Relaxed structures: Hf3TiCN3

Biaxial strain was applied to Hf3TiCN3 in the (110) plane. Positive strain is tensile. The atoms and the rest of the lattice relaxed, so that the only stress is the imposed one.

Hf3TiCN3 (P4mm), relaxed in r2SCAN (VASP):
{"group": "P4mm", "cell": {"a": 3.179, "c": 8.966}, "sites": [["C", "1a", 0, 0, 0.2452], ["Hf", "1a", 0, 0, 0.4939], ["Hf", "1b", 0.5, 0.5, 0.2394], ["Hf", "1b", 0.5, 0.5, 0.7608], ["N", "1a", 0, 0, 0.7527], ["N", "1b", 0.5, 0.5, 0.5051], ["N", "1b", 0.5, 0.5, 0.9978], ["Ti", "1a", 0, 0, 0.0051]]}

Hf3TiCN3 (P4mm), -2% biaxial strain in the (110) plane, relaxed in r2SCAN (VASP):
{"group": "Cmm2", "cell": {"a": 4.407, "b": 4.536, "c": 8.786}, "sites": [["C", "2a", 0, 0, 0.2445], ["Hf", "2a", 0, 0, 0.495], ["Hf", "2b", 0, 0.5, 0.2409], ["Hf", "2b", 0, 0.5, 0.7595], ["N", "2a", 0, 0, 0.7532], ["N", "2b", 0, 0.5, 0.5046], ["N", "2b", 0, 0.5, 0.9981], ["Ti", "2a", 0, 0, 0.0042]]}

Hf3TiCN3 (P4mm), -2% biaxial strain in the (110) plane, relaxed in PBE (VASP):
{"group": "Cmm2", "cell": {"a": 4.424, "b": 4.553, "c": 8.821}, "sites": [["C", "2a", 0, 0, 0.244], ["Hf", "2a", 0, 0, 0.4956], ["Hf", "2b", 0, 0.5, 0.2411], ["Hf", "2b", 0, 0.5, 0.7593], ["N", "2a", 0, 0, 0.7538], ["N", "2b", 0, 0.5, 0.504], ["N", "2b", 0, 0.5, 0.9984], ["Ti", "2a", 0, 0, 0.0038]]}

Hf3TiCN3 (P4mm), -1% biaxial strain in the (110) plane, relaxed in r2SCAN (VASP):
{"group": "Cmm2", "cell": {"a": 4.451, "b": 4.516, "c": 8.876}, "sites": [["C", "2a", 0, 0, 0.2448], ["Hf", "2a", 0, 0, 0.4945], ["Hf", "2b", 0, 0.5, 0.2402], ["Hf", "2b", 0, 0.5, 0.7601], ["N", "2a", 0, 0, 0.753], ["N", "2b", 0, 0.5, 0.5048], ["N", "2b", 0, 0.5, 0.998], ["Ti", "2a", 0, 0, 0.0046]]}

Hf3TiCN3 (P4mm), -1% biaxial strain in the (110) plane, relaxed in PBE (VASP):
{"group": "Cmm2", "cell": {"a": 4.469, "b": 4.533, "c": 8.911}, "sites": [["C", "2a", 0, 0, 0.2443], ["Hf", "2a", 0, 0, 0.4951], ["Hf", "2b", 0, 0.5, 0.2404], ["Hf", "2b", 0, 0.5, 0.7599], ["N", "2a", 0, 0, 0.7536], ["N", "2b", 0, 0.5, 0.5041], ["N", "2b", 0, 0.5, 0.9984], ["Ti", "2a", 0, 0, 0.0043]]}

Hf3TiCN3 (P4mm), +1% biaxial strain in the (110) plane, relaxed in r2SCAN (VASP):
{"group": "Cmm2", "cell": {"a": 4.477, "b": 4.541, "c": 9.055}, "sites": [["C", "2a", 0, 0, 0.7543], ["Hf", "2a", 0, 0, 0.5071], ["Hf", "2b", 0, 0.5, 0.2381], ["Hf", "2b", 0, 0.5, 0.7618], ["N", "2a", 0, 0, 0.2478], ["N", "2b", 0, 0.5, 0.0024], ["N", "2b", 0, 0.5, 0.4944], ["Ti", "2a", 0, 0, 0.9941]]}

Hf3TiCN3 (P4mm), +1% biaxial strain in the (110) plane, relaxed in PBE (VASP):
{"group": "Cmm2", "cell": {"a": 4.496, "b": 4.56, "c": 9.091}, "sites": [["C", "2a", 0, 0, 0.7551], ["Hf", "2a", 0, 0, 0.5064], ["Hf", "2b", 0, 0.5, 0.2385], ["Hf", "2b", 0, 0.5, 0.7613], ["N", "2a", 0, 0, 0.247], ["N", "2b", 0, 0.5, 0.0019], ["N", "2b", 0, 0.5, 0.4953], ["Ti", "2a", 0, 0, 0.9946]]}

Hf3TiCN3 (P4mm), +2% biaxial strain in the (110) plane, relaxed in r2SCAN (VASP):
{"group": "Cmm2", "cell": {"a": 4.458, "b": 4.586, "c": 9.145}, "sites": [["C", "2a", 0, 0, 0.7535], ["Hf", "2a", 0, 0, 0.5084], ["Hf", "2b", 0, 0.5, 0.2368], ["Hf", "2b", 0, 0.5, 0.7632], ["N", "2a", 0, 0, 0.2483], ["N", "2b", 0, 0.5, 0.0028], ["N", "2b", 0, 0.5, 0.4939], ["Ti", "2a", 0, 0, 0.9931]]}

Hf3TiCN3 (P4mm), +2% biaxial strain in the (110) plane, relaxed in PBE (VASP):
{"group": "Cmm2", "cell": {"a": 4.478, "b": 4.605, "c": 9.181}, "sites": [["C", "2a", 0, 0, 0.7546], ["Hf", "2a", 0, 0, 0.5076], ["Hf", "2b", 0, 0.5, 0.2373], ["Hf", "2b", 0, 0.5, 0.7625], ["N", "2a", 0, 0, 0.2475], ["N", "2b", 0, 0.5, 0.0021], ["N", "2b", 0, 0.5, 0.4948], ["Ti", "2a", 0, 0, 0.9937]]}

Hf3TiCN3 (P4mm), +2% biaxial strain in the (110) plane, other dimensions held, relaxed in r2SCAN (VASP):
{"group": "Cmm2", "cell": {"a": 4.496, "b": 4.586, "c": 9.145}, "sites": [["C", "2a", 0, 0, 0.7536], ["Hf", "2a", 0, 0, 0.5084], ["Hf", "2b", 0, 0.5, 0.2368], ["Hf", "2b", 0, 0.5, 0.7632], ["N", "2a", 0, 0, 0.2482], ["N", "2b", 0, 0.5, 0.0028], ["N", "2b", 0, 0.5, 0.4939], ["Ti", "2a", 0, 0, 0.9932]]}

Hf3TiCN3 (P4mm), +2% biaxial strain in the (110) plane, other dimensions held, relaxed in PBE (VASP):
{"group": "Cmm2", "cell": {"a": 4.515, "b": 4.605, "c": 9.181}, "sites": [["C", "2a", 0, 0, 0.7547], ["Hf", "2a", 0, 0, 0.5075], ["Hf", "2b", 0, 0.5, 0.2373], ["Hf", "2b", 0, 0.5, 0.7625], ["N", "2a", 0, 0, 0.2474], ["N", "2b", 0, 0.5, 0.0021], ["N", "2b", 0, 0.5, 0.4948], ["Ti", "2a", 0, 0, 0.9937]]}
